Relaxed structures: LaNiCu11

One point defect at a time was put into LaNiCu11: Cu vacancy (next to 8 Cu and 2 Ni); Ni-on-Cu antisite (next to 8 Cu and 2 Ni); Cu vacancy (next to 9 Cu, 2 La and 1 Ni). The perfect cell has 26 atoms. Its lattice was held, and the atoms relaxed.

LaNiCu11 (started in P-1), relaxed in r2SCAN+rVV10:
{"group": "C2/m", "cell": {"a": 4.79, "b": 11.995, "c": 6.334, "beta": 111.11}, "sites": [["Cu", "2d", 0, 0.5, 0.5], ["Cu", "4e", 0.25, 0.25, 0], ["Cu", "8j", 0.1151, 0.3837, 0.2331], ["Cu", "8j", 0.1684, 0.1776, 0.3592], ["La", "2a", 0, 0, 0], ["Ni", "2c", 0, 0, 0.5]]}

A neutral Cu vacancy (next to 8 Cu and 2 Ni) in LaNiCu11 (P-1), 26-atom cell, relaxed in r2SCAN:
25
Lattice="-2.5465 0 -5.9249 -2.4069 6.0266 0.0109 7.0813 0 -5.9684" pbc="T T T"
Cu 4.454 2.182 -9.778
Cu 2.062 3.837 -9.79
Ni 1.043 6.015 -8.954
Cu 2.308 2.125 -8.095
Cu -0.107 3.893 -8.062
Cu 4.733 1.341 -7.438
Cu 2.316 4.641 -7.436
Cu -0.161 1.424 -7.317
Cu -2.562 4.646 -7.288
Cu 3.474 2.986 -6.008
La 2.267 0 -5.947
Cu -1.346 3.041 -5.875
Cu 1.064 3.013 -5.941
Cu 4.689 1.38 -4.594
Cu 2.289 4.603 -4.565
Cu -0.188 1.385 -4.446
Cu -2.605 4.685 -4.445
Cu 2.235 2.133 -3.82
Cu -0.18 3.901 -3.787
Cu 3.541 0 -2.984
Ni 1.085 0.011 -2.929
Cu 0.066 2.189 -2.092
Cu -2.327 3.845 -2.104
La 0 0 0
Cu -1.203 3.013 0.005

A neutral Cu vacancy (next to 8 Cu and 2 Ni) in LaNiCu11 (P-1), 26-atom cell, relaxed in PBEsol:
25
Lattice="-2.5354 -0.0001 -5.8805 -2.3977 5.9763 0.0114 7.0564 0.0003 -5.9263" pbc="T T T"
Cu 4.449 2.156 -9.709
Cu 2.063 3.809 -9.72
Ni 1.048 5.963 -8.894
Cu 2.299 2.1 -8.035
Cu -0.107 3.865 -8.001
Cu 4.724 1.315 -7.372
Cu 2.315 4.617 -7.368
Cu -0.16 1.395 -7.244
Cu -2.552 4.625 -7.215
Cu 3.463 2.956 -5.964
La 2.261 0 -5.903
Cu 1.062 2.988 -5.898
Cu -1.34 3.02 -5.831
Cu 4.675 1.351 -4.58
Cu 2.283 4.581 -4.552
Cu -0.192 1.36 -4.428
Cu -2.601 4.662 -4.424
Cu 2.23 2.111 -3.794
Cu -0.176 3.877 -3.76
Cu 3.528 0 -2.963
Ni 1.075 0.013 -2.901
Cu 0.061 2.167 -2.075
Cu -2.326 3.821 -2.087
La 0 0 0
Cu -1.199 2.988 0.006

A neutral Cu vacancy (next to 8 Cu and 2 Ni) in LaNiCu11 (P-1), 26-atom cell, relaxed in r2SCAN+rVV10:
25
Lattice="-2.5341 0 -5.8976 -2.3947 5.9973 0.0106 7.0448 0 -5.9401" pbc="T T T"
Cu 4.438 2.17 -9.732
Cu 2.055 3.818 -9.744
Ni 1.043 5.985 -8.916
Cu 2.293 2.114 -8.058
Cu -0.109 3.874 -8.026
Cu 4.714 1.329 -7.401
Cu 2.308 4.623 -7.398
Cu -0.161 1.412 -7.277
Cu -2.55 4.629 -7.249
Cu 3.456 2.968 -5.98
La 2.255 0 -5.919
Cu 1.058 2.999 -5.914
Cu -1.34 3.03 -5.847
Cu 4.666 1.368 -4.578
Cu 2.277 4.585 -4.55
Cu -0.192 1.374 -4.429
Cu -2.598 4.668 -4.426
Cu 2.225 2.123 -3.801
Cu -0.177 3.884 -3.769
Cu 3.522 0 -2.97
Ni 1.073 0.012 -2.911
Cu 0.061 2.18 -2.084
Cu -2.322 3.827 -2.095
La 0 0 0
Cu -1.197 2.999 0.005

A neutral Ni-on-Cu antisite (next to 8 Cu and 2 Ni) in LaNiCu11 (P-1), 26-atom cell, relaxed in r2SCAN:
26
Lattice="-2.5465 0 -5.9249 -2.4069 6.0266 0.0109 7.0813 0 -5.9684" pbc="T T T"
Cu 4.574 2.128 -9.757
Cu 2.158 3.912 -9.736
Ni 3.415 0.008 -8.918
Cu 2.282 2.148 -8.07
Cu -0.114 3.892 -8.071
Cu -0.169 1.409 -7.333
Cu 4.655 1.402 -7.344
Cu -2.579 4.607 -7.331
Cu 2.25 4.636 -7.324
La 2.267 0 -5.947
Cu -1.343 3.017 -5.944
Cu 1.064 3.013 -5.941
Cu 3.471 3.01 -5.939
Cu -0.122 1.391 -4.559
Cu 4.707 1.42 -4.552
Cu -2.527 4.624 -4.539
Cu 2.297 4.618 -4.55
Cu 2.242 2.135 -3.811
Cu -0.154 3.879 -3.812
Ni -1.273 0 -2.962
Cu 3.541 0 -2.984
Ni -1.287 6.019 -2.964
Cu -0.03 2.115 -2.146
Cu -2.447 3.899 -2.125
La 0 0 0
Cu -1.203 3.013 0.005

A neutral Ni-on-Cu antisite (next to 8 Cu and 2 Ni) in LaNiCu11 (P-1), 26-atom cell, relaxed in PBEsol:
26
Lattice="-2.5354 -0.0001 -5.8805 -2.3977 5.9763 0.0114 7.0564 0.0003 -5.9263" pbc="T T T"
Cu 4.56 2.107 -9.69
Cu 2.153 3.881 -9.669
Ni 3.404 0.007 -8.854
Cu 2.27 2.125 -8.009
Cu -0.117 3.862 -8.008
Cu -0.166 1.379 -7.261
Cu 4.639 1.374 -7.274
Cu -2.567 4.587 -7.257
Cu 2.242 4.612 -7.255
La 2.261 0 -5.903
Cu -1.336 2.992 -5.899
Cu 1.062 2.988 -5.898
Cu 3.459 2.985 -5.897
Cu -0.119 1.364 -4.54
Cu 4.691 1.389 -4.538
Cu -2.515 4.602 -4.521
Cu 2.29 4.597 -4.534
Cu 2.24 2.114 -3.787
Cu -0.146 3.851 -3.786
Cu 3.528 0 -2.963
Ni -1.268 0 -2.94
Ni -1.28 5.969 -2.942
Cu -0.03 2.096 -2.126
Cu -2.436 3.87 -2.105
La 0 0 0
Cu -1.199 2.988 0.006

A neutral Ni-on-Cu antisite (next to 8 Cu and 2 Ni) in LaNiCu11 (P-1), 26-atom cell, relaxed in r2SCAN+rVV10:
26
Lattice="-2.5341 0 -5.8976 -2.3947 5.9973 0.0106 7.0448 0 -5.9401" pbc="T T T"
Cu 4.55 2.119 -9.712
Cu 2.146 3.89 -9.691
Ni 3.396 0.007 -8.877
Cu 2.266 2.138 -8.034
Cu -0.119 3.871 -8.034
Cu -0.168 1.396 -7.293
Cu 4.63 1.391 -7.304
Cu -2.566 4.59 -7.291
Cu 2.237 4.617 -7.285
La 2.255 0 -5.919
Cu -1.337 3.002 -5.916
Cu 1.058 2.999 -5.914
Cu 3.453 2.995 -5.911
Cu -0.121 1.38 -4.542
Cu 4.682 1.407 -4.537
Cu -2.514 4.607 -4.523
Cu 2.284 4.601 -4.534
Cu 2.235 2.126 -3.793
Cu -0.15 3.859 -3.793
Cu 3.522 0 -2.97
Ni -1.28 5.99 -2.95
Ni -1.267 0 -2.949
Cu -0.03 2.107 -2.136
Cu -2.434 3.878 -2.115
La 0 0 0
Cu -1.197 2.999 0.005

A neutral Cu vacancy (next to 9 Cu, 2 La and 1 Ni) in LaNiCu11 (P-1), 26-atom cell, relaxed in r2SCAN:
25
Lattice="-2.5465 0 -5.9249 -2.4069 6.0266 0.0109 7.0813 0 -5.9684" pbc="T T T"
Cu 4.536 2.132 -9.768
Cu 2.077 3.847 -9.73
Cu 1.001 0.012 -8.908
Ni 1.015 6.015 -8.92
Cu 2.315 2.117 -8.063
Cu -0.129 3.911 -8.06
Cu -2.585 4.563 -7.405
Cu -0.159 1.431 -7.325
Cu 4.658 1.365 -7.333
Cu 2.256 4.635 -7.328
Cu 3.479 3.003 -5.96
Cu -3.735 3.017 -5.899
Cu -1.372 3.045 -5.914
Cu 1.057 3.034 -5.945
La -4.882 5.985 -5.891
La -0.231 5.999 -5.881
Cu 4.719 1.388 -4.585
Cu 2.289 4.641 -4.579
Cu -0.125 1.508 -4.489
Cu 2.291 2.159 -3.821
Cu -0.21 3.9 -3.816
Ni 1.131 0.031 -2.97
Cu -3.64 5.973 -2.988
Cu -2.411 3.896 -2.162
Cu -0.014 2.131 -2.102

A neutral Cu vacancy (next to 9 Cu, 2 La and 1 Ni) in LaNiCu11 (P-1), 26-atom cell, relaxed in PBEsol:
25
Lattice="-2.5354 -0.0001 -5.8805 -2.3977 5.9763 0.0114 7.0564 0.0003 -5.9263" pbc="T T T"
Cu 4.524 2.106 -9.699
Cu 2.077 3.819 -9.664
Ni 1.012 5.965 -8.852
Cu 0.999 0.015 -8.843
Cu 2.303 2.095 -8.001
Cu -0.137 3.881 -7.997
Cu 4.651 1.34 -7.268
Cu -0.166 1.402 -7.255
Cu -2.575 4.548 -7.329
Cu 2.25 4.611 -7.261
Cu -1.366 3.034 -5.861
Cu 1.054 3.008 -5.905
Cu 3.468 2.978 -5.919
La -4.867 5.939 -5.85
Cu -3.719 3.004 -5.846
La -0.223 5.953 -5.841
Cu 4.703 1.362 -4.569
Cu 2.284 4.617 -4.561
Cu -0.125 1.478 -4.475
Cu 2.28 2.138 -3.797
Cu -0.187 3.871 -3.787
Ni 1.126 0.023 -2.962
Cu -3.627 5.912 -2.98
Cu -0.016 2.112 -2.084
Cu -2.397 3.862 -2.137

A neutral Cu vacancy (next to 9 Cu, 2 La and 1 Ni) in LaNiCu11 (P-1), 26-atom cell, relaxed in r2SCAN+rVV10:
25
Lattice="-2.5341 0 -5.8976 -2.3947 5.9973 0.0106 7.0448 0 -5.9401" pbc="T T T"
Cu 4.512 2.123 -9.722
Cu 2.076 3.828 -9.685
Cu 0.995 0.014 -8.866
Ni 1.009 5.986 -8.877
Cu 2.298 2.107 -8.025
Cu -0.133 3.891 -8.023
Cu -2.573 4.548 -7.365
Cu -0.163 1.42 -7.287
Cu 4.638 1.353 -7.294
Cu 2.244 4.619 -7.287
Cu -3.716 3.008 -5.868
Cu -1.366 3.038 -5.882
Cu 1.051 3.019 -5.919
Cu 3.461 2.988 -5.933
La -4.855 5.955 -5.863
La -0.233 5.969 -5.852
Cu 4.694 1.375 -4.57
Cu 2.278 4.622 -4.562
Cu -0.126 1.495 -4.475
Cu 2.28 2.15 -3.803
Cu -0.202 3.88 -3.797
Ni 1.124 0.027 -2.964
Cu -3.622 5.939 -2.982
Cu -2.4 3.875 -2.153
Cu -0.018 2.121 -2.093
